Hexagonal LaNi2Zn from first principles

The starting structure is Materials Project mp-1212250.

Method
VASP relaxed the atoms and the lattice in PBE, with PBE PAW potentials (Ni_pv, Zn, La), a 520 eV cutoff, Gaussian smearing of 0.1 eV and 6×6×2 k-points along the computed cell's own vectors. The spins are collinear and spin–orbit coupling is left out, so no moment has an orbital part. An atom's moment is the part within a sphere round it, so the atoms' moments needn't add up to the cell's.

Computing times, on virtual CPUs of a shared server
Method | k-points | Work | Runs | Total CPU time
PBE (VASP) | 6×6×2 | 1 cell of 24 atoms, relaxed | 5 | 19 h
A total includes any relaxation, mostly from another method's geometry, and further runs for band edges, spin states, other properties or references, whose cells and meshes can differ.

The PBE formation energy is against the pure elements, each relaxed by the same method, and has no fitted corrections. In a test on known compounds, such values lay typically 0.05 eV per atom from measured enthalpies, and over 0.18 in one case of ten. It doesn't show whether the crystal is stable against other compounds.

Structure
The crystal is hexagonal, P63/mmc (No. 194), with a = 5.272 Å, c = 16.467 Å. These and the sites are of the conventional cell, and the computed one has 24 atoms.

Element | Site | Position | Spin moment in PBE (μB)
Ni | 12k | 0.1671, 0.3342, 0.1276 | 0.00
Zn | 2b | 0, 0, 1/4 | 0.00
Zn | 2c | 1/3, 2/3, 1/4 | 0.00
Zn | 2a | 0, 0, 0 | 0.00
La | 2d | 2/3, 1/3, 1/4 | 0.00
La | 4f | 2/3, 1/3, 0.0464 | 0.00

Results
Net spin moment of the 24-atom cell: PBE gives 0.00 μB
Formation energy: PBE gives −0.342 eV/atom
Volume: PBE gives 16.51 Å³ per atom

In PBE the state given has no atom with a moment of 0.1 μB or more, and no gap or one of under 0.1 eV. Its spins started with sizes of 1.5 μB on Ni. The crystal was first relaxed from a start with parallel spins, and two other patterns of signs were then tried at that geometry. Both ended with much the same moments as the first. An order that wasn't tried may lie lower. The relaxation kept the symmetry of the atoms and their starting spins. Any distortions of under 0.02 Å were then averaged out.